Relaxed structures: ScAgO2

Films of ScAgO2 with (11-20) faces were cut to different thicknesses. Each has the bulk's composition, and bare surfaces. The in-plane lattice was held at the bulk's, and all atoms relaxed.

ScAgO2 (R-3m), relaxed in optB88-vdW (SIESTA):
{"group": "R-3m", "cell": {"a": 3.222, "c": 18.784}, "sites": [["Ag", "3a", 0, 0, 0], ["O", "6c", 0, 0, 0.112], ["Sc", "3b", 0, 0, 0.5]]}

The (11-20) surface of ScAgO2 (R-3m), 4.8 Å film, relaxed in HSE06 (our DFT code):
12
Lattice="6.4547 -0.0017 0 -1.6017 5.3365 0 0 0 16.1906" pbc="T T F"
O 3.727 1.91 6.548
Ag -0.801 2.668 6.534
O 1.126 3.425 6.548
Sc 3.227 -0.001 6.628
Ag 0 0 8.095
O 1.977 0.588 8.095
Sc 2.427 2.667 8.095
O 2.876 4.747 8.095
Sc 3.227 -0.001 9.562
O 3.727 1.91 9.643
O 1.126 3.425 9.643
Ag -0.801 2.668 9.657

The (11-20) surface of ScAgO2 (R-3m), 4.8 Å film, relaxed in PBEsol (our DFT code):
12
Lattice="6.4072 -0.0001 0 -1.5886 5.2929 0 0 0 16.1906" pbc="T T F"
Sc 3.204 0 6.622
O 3.704 1.913 6.56
Ag -0.794 2.646 6.636
O 1.114 3.379 6.56
Ag 0 0 8.095
O 1.962 0.57 8.095
Sc 2.409 2.646 8.095
O 2.857 4.723 8.095
Sc 3.204 0 9.569
O 3.704 1.913 9.63
Ag -0.794 2.646 9.554
O 1.114 3.379 9.63

The (11-20) surface of ScAgO2 (R-3m), 4.8 Å film, relaxed in r2SCAN (our DFT code):
12
Lattice="6.4718 0.0113 0 -1.5952 5.3148 0 0 0 16.1906" pbc="T T F"
Sc 3.236 0.006 6.619
O 3.744 1.923 6.557
Ag -0.798 2.657 6.614
O 1.133 3.403 6.557
Ag 0 0 8.095
O 1.983 0.581 8.095
Sc 2.438 2.663 8.095
O 2.893 4.745 8.095
Sc 3.236 0.006 9.571
O 3.744 1.923 9.634
Ag -0.798 2.657 9.576
O 1.133 3.403 9.634

The (11-20) surface of ScAgO2 (R-3m), 4.8 Å film, relaxed in r2SCAN+D3(BJ) (our DFT code):
12
Lattice="6.4564 0.0161 0 -1.5874 5.2889 0 0 0 16.1906" pbc="T T F"
Sc 3.228 0.008 6.616
O 3.735 1.923 6.553
Ag -0.794 2.644 6.615
O 1.134 3.382 6.553
Ag 0 0 8.095
O 1.98 0.578 8.095
Sc 2.435 2.653 8.095
O 2.889 4.727 8.095
Sc 3.228 0.008 9.575
O 3.735 1.923 9.637
Ag -0.794 2.644 9.576
O 1.134 3.382 9.637

The (11-20) surface of ScAgO2 (R-3m), 4.8 Å film, relaxed in optB88-vdW (SIESTA):
12
Lattice="6.5323 0.0181 0 -1.6046 5.346 0 0 0 16.1906" pbc="T T F"
O 3.771 1.938 6.54
O 1.157 3.426 6.54
Sc 3.266 0.009 6.608
Ag -0.802 2.673 6.585
Ag 0 0 8.095
O 2.009 0.592 8.095
Sc 2.464 2.682 8.095
O 2.919 4.773 8.095
Sc 3.266 0.009 9.583
Ag -0.802 2.673 9.606
O 3.771 1.938 9.65
O 1.157 3.426 9.65

The (11-20) surface of ScAgO2 (R-3m), 6.4 Å film, relaxed in HSE06 (our DFT code):
16
Lattice="6.4547 -0.0017 0 -1.6017 5.3365 0 0 0 17.7858" pbc="T T F"
O 3.732 1.909 6.507
Ag -0.801 2.668 6.489
O 1.121 3.426 6.507
Sc 3.227 -0.001 6.749
Sc 2.427 2.667 7.882
O 1.971 0.619 8.13
O 2.882 4.716 8.13
Ag 0 0 8.15
Ag -0.801 2.668 9.635
O 3.683 2.047 9.656
O 1.17 3.287 9.656
Sc 3.227 -0.001 9.904
Sc 2.427 2.667 11.037
Ag 0 0 11.297
O 1.921 0.758 11.279
O 2.932 4.577 11.279

The (11-20) surface of ScAgO2 (R-3m), 6.4 Å film, relaxed in PBEsol (our DFT code):
16
Lattice="6.4072 -0.0001 0 -1.5886 5.2929 0 0 0 17.7858" pbc="T T F"
O 3.714 1.912 6.529
O 1.105 3.38 6.529
Ag -0.794 2.646 6.634
Sc 3.204 0 6.736
Sc 2.409 2.646 7.903
O 1.957 0.602 8.131
O 2.861 4.691 8.131
Ag 0 0 8.179
Ag -0.794 2.646 9.607
O 3.656 2.044 9.655
O 1.163 3.248 9.655
Sc 3.204 0 9.883
Sc 2.409 2.646 11.05
Ag 0 0 11.151
O 1.899 0.734 11.257
O 2.919 4.559 11.257

The (11-20) surface of ScAgO2 (R-3m), 6.4 Å film, relaxed in r2SCAN (our DFT code):
16
Lattice="6.4718 0.0113 0 -1.5952 5.3148 0 0 0 17.7858" pbc="T T F"
O 3.753 1.924 6.525
O 1.123 3.402 6.525
Ag -0.798 2.657 6.603
Sc 3.236 0.006 6.73
Sc 2.438 2.663 7.899
O 1.979 0.611 8.126
O 2.898 4.715 8.126
Ag 0 0 8.168
Ag -0.798 2.657 9.618
O 3.695 2.058 9.66
O 1.181 3.268 9.66
Sc 3.236 0.006 9.886
Sc 2.438 2.663 11.056
Ag 0 0 11.183
O 1.921 0.745 11.261
O 2.956 4.581 11.261

The (11-20) surface of ScAgO2 (R-3m), 6.4 Å film, relaxed in r2SCAN+D3(BJ) (our DFT code):
16
Lattice="6.4564 0.0161 0 -1.5874 5.2889 0 0 0 17.7858" pbc="T T F"
O 3.744 1.923 6.524
O 1.125 3.382 6.524
Ag -0.794 2.644 6.613
Sc 3.228 0.008 6.724
Sc 2.435 2.653 7.906
O 1.976 0.606 8.126
O 2.893 4.699 8.126
Ag 0 0 8.169
Ag -0.794 2.644 9.617
O 3.687 2.055 9.66
O 1.182 3.25 9.66
Sc 3.228 0.008 9.88
Sc 2.435 2.653 11.062
Ag 0 0 11.173
O 1.918 0.737 11.262
O 2.951 4.568 11.262

The (11-20) surface of ScAgO2 (R-3m), 6.4 Å film, relaxed in optB88-vdW (SIESTA):
16
Lattice="6.5323 0.0181 0 -1.6046 5.346 0 0 0 17.7858" pbc="T T F"
O 3.78 1.937 6.502
O 1.147 3.427 6.502
Ag -0.802 2.673 6.569
Sc 3.266 0.009 6.718
Sc 2.464 2.682 7.889
O 2.005 0.62 8.127
O 2.923 4.744 8.127
Ag 0 0 8.155
Ag -0.802 2.673 9.631
O 3.725 2.071 9.659
O 1.203 3.293 9.659
Sc 3.266 0.009 9.897
Sc 2.464 2.682 11.067
Ag 0 0 11.216
O 1.95 0.754 11.284
O 2.978 4.61 11.284

The (11-20) surface of ScAgO2 (R-3m), 8.0 Å film, relaxed in HSE06 (our DFT code):
20
Lattice="6.4547 -0.0017 0 -1.6017 5.3365 0 0 0 19.3811" pbc="T T F"
O 3.734 1.914 6.531
Ag -0.801 2.668 6.518
O 1.119 3.421 6.531
Sc 3.227 -0.001 6.663
Sc 2.427 2.667 7.985
Ag 0 0 8.104
O 1.977 0.594 8.086
O 2.876 4.741 8.086
Sc 3.227 -0.001 9.691
O 3.653 2.062 9.691
Ag -0.801 2.668 9.691
O 1.2 3.273 9.691
Ag 0 0 11.278
O 1.977 0.594 11.295
O 2.876 4.741 11.295
Sc 2.427 2.667 11.396
Sc 3.227 -0.001 12.718
O 3.734 1.914 12.85
Ag -0.801 2.668 12.863
O 1.119 3.421 12.85

The (11-20) surface of ScAgO2 (R-3m), 8.0 Å film, relaxed in PBEsol (our DFT code):
20
Lattice="6.4072 -0.0001 0 -1.5886 5.2929 0 0 0 19.3811" pbc="T T F"
O 3.715 1.915 6.559
O 1.104 3.378 6.559
Sc 3.204 0 6.664
Ag -0.794 2.646 6.678
Sc 2.409 2.646 7.996
O 1.959 0.582 8.092
O 2.859 4.711 8.092
Ag 0 0 8.171
Sc 3.204 0 9.691
O 3.632 2.053 9.691
Ag -0.794 2.646 9.691
O 1.187 3.24 9.691
Ag 0 0 11.21
O 1.959 0.582 11.289
O 2.859 4.711 11.289
Sc 2.409 2.646 11.385
Sc 3.204 0 12.718
Ag -0.794 2.646 12.703
O 3.715 1.915 12.822
O 1.104 3.378 12.822

The (11-20) surface of ScAgO2 (R-3m), 8.0 Å film, relaxed in r2SCAN (our DFT code):
20
Lattice="6.4718 0.0113 0 -1.5952 5.3148 0 0 0 19.3811" pbc="T T F"
O 3.754 1.926 6.55
Ag -0.798 2.657 6.639
O 1.122 3.4 6.55
Sc 3.236 0.006 6.655
Sc 2.438 2.663 7.992
O 1.981 0.59 8.087
O 2.895 4.736 8.087
Ag 0 0 8.15
Sc 3.236 0.006 9.691
O 3.67 2.066 9.691
Ag -0.798 2.657 9.691
O 1.206 3.26 9.691
Ag 0 0 11.231
O 1.981 0.59 11.294
O 2.895 4.736 11.294
Sc 2.438 2.663 11.389
Sc 3.236 0.006 12.726
Ag -0.798 2.657 12.742
O 3.754 1.926 12.831
O 1.122 3.4 12.831

The (11-20) surface of ScAgO2 (R-3m), 8.0 Å film, relaxed in r2SCAN+D3(BJ) (our DFT code):
20
Lattice="6.4564 0.0161 0 -1.5874 5.2889 0 0 0 19.3811" pbc="T T F"
O 3.745 1.925 6.551
O 1.124 3.38 6.551
Sc 3.228 0.008 6.654
Ag -0.794 2.644 6.654
Sc 2.435 2.653 7.996
O 1.977 0.587 8.089
O 2.892 4.718 8.089
Ag 0 0 8.163
Sc 3.228 0.008 9.691
O 3.664 2.062 9.691
Ag -0.794 2.644 9.691
O 1.205 3.243 9.691
Ag 0 0 11.218
O 1.977 0.587 11.292
O 2.892 4.718 11.292
Sc 2.435 2.653 11.385
Sc 3.228 0.008 12.727
Ag -0.794 2.644 12.728
O 3.745 1.925 12.831
O 1.124 3.38 12.831

The (11-20) surface of ScAgO2 (R-3m), 8.0 Å film, relaxed in optB88-vdW (SIESTA):
20
Lattice="6.5323 0.0181 0 -1.6046 5.346 0 0 0 19.3811" pbc="T T F"
O 3.781 1.94 6.523
O 1.146 3.424 6.523
Sc 3.266 0.009 6.634
Ag -0.802 2.673 6.603
Sc 2.464 2.682 7.978
Ag 0 0 8.138
O 2.008 0.599 8.079
O 2.92 4.765 8.079
Sc 3.266 0.009 9.691
O 3.698 2.083 9.691
Ag -0.802 2.673 9.691
O 1.229 3.281 9.691
Ag 0 0 11.243
O 2.008 0.599 11.302
O 2.92 4.765 11.302
Sc 2.464 2.682 11.403
Sc 3.266 0.009 12.747
Ag -0.802 2.673 12.779
O 3.781 1.94 12.858
O 1.146 3.424 12.858

The (11-20) surface of ScAgO2 (R-3m), 9.6 Å film, relaxed in HSE06 (our DFT code):
24
Lattice="6.4547 -0.0017 0 -1.6017 5.3365 0 0 0 20.9764" pbc="T T F"
O 3.734 1.912 6.51
Ag -0.801 2.668 6.494
O 1.119 3.423 6.51
Sc 3.227 -0.001 6.695
Sc 2.427 2.667 7.926
Ag 0 0 8.121
O 1.974 0.605 8.099
O 2.879 4.73 8.099
O 3.664 2.065 9.661
Ag -0.801 2.668 9.657
O 1.189 3.27 9.661
Sc 3.227 -0.001 9.778
Sc 2.427 2.667 11.198
Ag 0 0 11.32
O 1.99 0.601 11.316
O 2.863 4.733 11.316
O 3.68 2.062 12.877
Ag -0.801 2.668 12.855
O 1.173 3.273 12.877
Sc 3.227 -0.001 13.051
Sc 2.427 2.667 14.281
Ag 0 0 14.482
O 1.92 0.755 14.466
O 2.933 4.58 14.466

The (11-20) surface of ScAgO2 (R-3m), 9.6 Å film, relaxed in PBEsol (our DFT code):
24
Lattice="6.4072 -0.0001 0 -1.5886 5.2929 0 0 0 20.9764" pbc="T T F"
O 3.715 1.913 6.546
O 1.104 3.379 6.546
Sc 3.204 0 6.7
Ag -0.794 2.646 6.665
Sc 2.409 2.646 7.95
O 1.957 0.591 8.113
O 2.862 4.701 8.113
Ag 0 0 8.202
O 3.644 2.054 9.669
Ag -0.794 2.646 9.679
O 1.175 3.239 9.669
Sc 3.204 0 9.774
Sc 2.409 2.646 11.202
Ag 0 0 11.297
O 1.969 0.592 11.308
O 2.85 4.7 11.308
Ag -0.794 2.646 12.775
O 3.656 2.055 12.864
O 1.163 3.238 12.864
Sc 3.204 0 13.027
Ag 0 0 14.312
Sc 2.409 2.646 14.276
O 1.898 0.733 14.431
O 2.92 4.56 14.431

The (11-20) surface of ScAgO2 (R-3m), 9.6 Å film, relaxed in r2SCAN (our DFT code):
24
Lattice="6.4718 0.0113 0 -1.5952 5.3148 0 0 0 20.9764" pbc="T T F"
O 3.754 1.925 6.534
O 1.123 3.401 6.534
Ag -0.798 2.657 6.623
Sc 3.236 0.006 6.688
Sc 2.438 2.663 7.941
O 1.979 0.6 8.103
O 2.898 4.726 8.103
Ag 0 0 8.174
O 3.682 2.069 9.667
Ag -0.798 2.657 9.671
O 1.194 3.257 9.667
Sc 3.236 0.006 9.772
Sc 2.438 2.663 11.204
Ag 0 0 11.305
O 1.992 0.6 11.309
O 2.885 4.726 11.309
Ag -0.798 2.657 12.802
O 3.695 2.068 12.874
O 1.181 3.258 12.874
Sc 3.236 0.006 13.036
Sc 2.438 2.663 14.288
Ag 0 0 14.354
O 1.92 0.744 14.442
O 2.956 4.582 14.442

The (11-20) surface of ScAgO2 (R-3m), 9.6 Å film, relaxed in r2SCAN+D3(BJ) (our DFT code):
24
Lattice="6.4564 0.0161 0 -1.5874 5.2889 0 0 0 20.9764" pbc="T T F"
O 3.745 1.924 6.538
O 1.124 3.381 6.538
Ag -0.794 2.644 6.645
Sc 3.228 0.008 6.688
Sc 2.435 2.653 7.95
O 1.975 0.596 8.108
O 2.894 4.709 8.108
Ag 0 0 8.195
O 3.676 2.064 9.669
Ag -0.794 2.644 9.679
O 1.193 3.241 9.669
Sc 3.228 0.008 9.77
Sc 2.435 2.653 11.206
Ag 0 0 11.297
O 1.986 0.596 11.307
O 2.883 4.709 11.307
Ag -0.794 2.644 12.781
O 3.688 2.064 12.869
O 1.181 3.241 12.869
Sc 3.228 0.008 13.026
Ag 0 0 14.332
Sc 2.435 2.653 14.288
O 1.917 0.737 14.438
O 2.952 4.568 14.438

The (11-20) surface of ScAgO2 (R-3m), 9.6 Å film, relaxed in optB88-vdW (SIESTA):
24
Lattice="6.5323 0.0181 0 -1.6046 5.346 0 0 0 20.9764" pbc="T T F"
O 3.781 1.938 6.501
O 1.147 3.426 6.501
Ag -0.802 2.673 6.581
Sc 3.266 0.009 6.664
Sc 2.464 2.682 7.92
O 2.005 0.61 8.092
O 2.922 4.754 8.092
Ag 0 0 8.16
O 3.711 2.084 9.66
Ag -0.802 2.673 9.676
O 1.217 3.28 9.66
Sc 3.266 0.009 9.77
Sc 2.464 2.682 11.206
Ag 0 0 11.301
O 2.019 0.607 11.317
O 2.909 4.757 11.317
Ag -0.802 2.673 12.817
O 3.725 2.081 12.885
O 1.203 3.283 12.885
Sc 3.266 0.009 13.056
Sc 2.464 2.682 14.313
Ag 0 0 14.396
O 1.949 0.753 14.475
O 2.979 4.611 14.475
